Relaxed structures: HfZr2N3

Films of HfZr2N3 with (010) faces were cut to different thicknesses. Each has the bulk's composition, and bare surfaces. The in-plane lattice was held at the bulk's, and all atoms relaxed.

The (010) surface of HfZr2N3 (Pmmn), 4.6 Å film, relaxed in PBE (VASP):
12
Lattice="9.7192 0 0 0 3.2323 0 0 0 15.2885" pbc="T T F"
N 8.92 1.616 6.425
N 2.483 1.616 6.46
N 5.62 1.616 6.53
Zr 0.805 0 6.588
Hf 4.034 0 6.588
Zr 7.319 0 6.565
Zr 2.4 1.616 8.724
Hf 5.685 1.616 8.701
Zr 8.914 1.616 8.701
N 4.1 0 8.758
N 7.236 0 8.828
N 0.799 0 8.863

The (010) surface of HfZr2N3 (Pmmn), 6.9 Å film, relaxed in PBE (VASP):
18
Lattice="9.7192 0 0 0 3.2323 0 0 0 17.5769" pbc="T T F"
N 2.483 1.616 6.404
N 8.915 1.616 6.402
N 5.617 1.616 6.462
Zr 0.814 0 6.627
Zr 7.298 0 6.626
Hf 4.039 0 6.653
N 0.797 0 8.788
N 4.095 0 8.788
N 7.252 0 8.788
Zr 2.427 1.616 8.788
Hf 5.686 1.616 8.788
Zr 8.893 1.616 8.788
Hf 4.039 0 10.924
Zr 0.814 0 10.95
Zr 7.298 0 10.951
N 5.617 1.616 11.115
N 2.483 1.616 11.173
N 8.915 1.616 11.175

The (010) surface of HfZr2N3 (Pmmn), 9.2 Å film, relaxed in PBE (VASP):
24
Lattice="9.7192 0 0 0 3.2323 0 0 0 19.8654" pbc="T T F"
N 2.5 1.616 6.45
N 8.915 1.616 6.41
N 5.621 1.616 6.51
Zr 0.809 0 6.594
Hf 4.046 0 6.649
Zr 7.319 0 6.595
N 7.248 0 8.75
N 0.804 0 8.772
N 4.099 0 8.762
Zr 2.412 1.616 8.821
Hf 5.69 1.616 8.832
Zr 8.912 1.616 8.786
Hf 4.029 0 11.034
Zr 7.307 0 11.044
Zr 0.807 0 11.079
N 2.471 1.616 11.116
N 5.62 1.616 11.104
N 8.916 1.616 11.094
Hf 5.673 1.616 13.216
Zr 2.4 1.616 13.27
Zr 8.911 1.616 13.272
N 4.098 0 13.356
N 7.22 0 13.415
N 0.804 0 13.455
